Relaxed structures: Ba2MoAgO6

In Ba2MoAgO6, every Ba atom was replaced by Ca or Sr. Each began in the structure of Ba2MoAgO6, and the atoms and the lattice relaxed within its symmetry.

Ba2MoAgO6 (C2/m), unstable to distortion according to a learned potential, relaxed in PBEsol (VASP):
{"group": "C2/m", "cell": {"a": 10.02, "b": 5.859, "c": 5.938, "beta": 126.12}, "sites": [["Ag", "2a", 0, 0, 0], ["Ba", "4i", 0.2495, 0.5, 0.2498], ["Mo", "2d", 0, 0.5, 0.5], ["O", "4i", 0.2345, 0.5, 0.7815], ["O", "8j", 0.0247, 0.2698, 0.2985]]}

Ba2MoAgO6 (C2/m), unstable to distortion according to a learned potential, relaxed in optB88-vdW (SIESTA):
{"group": "C2/m", "cell": {"a": 10.23, "b": 5.911, "c": 5.991, "beta": 125.63}, "sites": [["Ag", "2a", 0, 0, 0], ["Ba", "4i", 0.2496, 0.5, 0.2502], ["Mo", "2d", 0, 0.5, 0.5], ["O", "4i", 0.2307, 0.5, 0.7755], ["O", "8j", 0.0234, 0.2691, 0.2965]]}

Ca2MoAgO6 (C2/m), unstable to distortion according to a learned potential, relaxed in PBEsol (VASP):
{"group": "C2/m", "cell": {"a": 10.023, "b": 5.433, "c": 5.342, "beta": 118.17}, "sites": [["Ag", "2a", 0, 0, 0], ["Ca", "4i", 0.2434, 0, 0.7117], ["Mo", "2d", 0, 0.5, 0.5], ["O", "4i", 0.1909, 0.5, 0.823], ["O", "8j", 0.0769, 0.2534, 0.3382]]}

Ca2MoAgO6 (C2/m), unstable to distortion according to a learned potential, relaxed in optB88-vdW (SIESTA):
{"group": "C2/m", "cell": {"a": 10.031, "b": 5.503, "c": 5.463, "beta": 118.76}, "sites": [["Ag", "2a", 0, 0, 0], ["Ca", "4i", 0.2432, 0, 0.7141], ["Mo", "2d", 0, 0.5, 0.5], ["O", "4i", 0.1935, 0.5, 0.8253], ["O", "8j", 0.0787, 0.2545, 0.3435]]}

Sr2MoAgO6 (C2/m), unstable to distortion according to a learned potential, relaxed in PBEsol (VASP):
{"group": "C2/m", "cell": {"a": 9.76, "b": 5.689, "c": 5.846, "beta": 125.37}, "sites": [["Ag", "2a", 0, 0, 0], ["Mo", "2d", 0, 0.5, 0.5], ["O", "4i", 0.2313, 0.5, 0.8197], ["O", "8j", 0.0507, 0.2647, 0.3262], ["Sr", "4i", 0.2491, 0, 0.7394]]}

Sr2MoAgO6 (C2/m), unstable to distortion according to a learned potential, relaxed in optB88-vdW (SIESTA) (doubtful: it relaxed to a cell whose proportions differ from the given one's by over 8%):
{"group": "C2/m", "cell": {"a": 10.164, "b": 5.601, "c": 5.731, "beta": 121.41}, "sites": [["Ag", "2a", 0, 0, 0], ["Mo", "2d", 0, 0.5, 0.5], ["O", "4i", 0.208, 0.5, 0.8018], ["O", "8j", 0.058, 0.2574, 0.326], ["Sr", "4i", 0.2453, 0, 0.7306]]}

Sr2MoAgO6 (C2/m), held on the lattice of Ba2MoAgO6, relaxed in r2SCAN (VASP):
{"group": "C2/m", "cell": {"a": 10.077, "b": 5.935, "c": 5.989, "beta": 126.3}, "sites": [["Ag", "2a", 0, 0, 0], ["Mo", "2d", 0, 0.5, 0.5], ["O", "4i", 0.2313, 0.5, 0.82], ["O", "8j", 0.0486, 0.2725, 0.3288], ["Sr", "4i", 0.2494, 0, 0.7363]]}

Sr2MoAgO6 (C2/m), held on the lattice of Ba2MoAgO6, relaxed in PBEsol (VASP):
{"group": "C2/m", "cell": {"a": 10.019, "b": 5.859, "c": 5.939, "beta": 126.13}, "sites": [["Ag", "2a", 0, 0, 0], ["Mo", "2d", 0, 0.5, 0.5], ["O", "4i", 0.23, 0.5, 0.8205], ["O", "8j", 0.05, 0.2697, 0.3282], ["Sr", "4i", 0.2498, 0, 0.7355]]}

Sr2MoAgO6 (C2/m), held on the lattice of Ba2MoAgO6, relaxed in optB88-vdW (SIESTA):
{"group": "C2/m", "cell": {"a": 10.231, "b": 5.911, "c": 5.992, "beta": 125.62}, "sites": [["Ag", "2a", 0, 0, 0], ["Mo", "2d", 0, 0.5, 0.5], ["O", "4i", 0.2231, 0.5, 0.8188], ["O", "8j", 0.0531, 0.2685, 0.3308], ["Sr", "4i", 0.2499, 0, 0.7336]]}
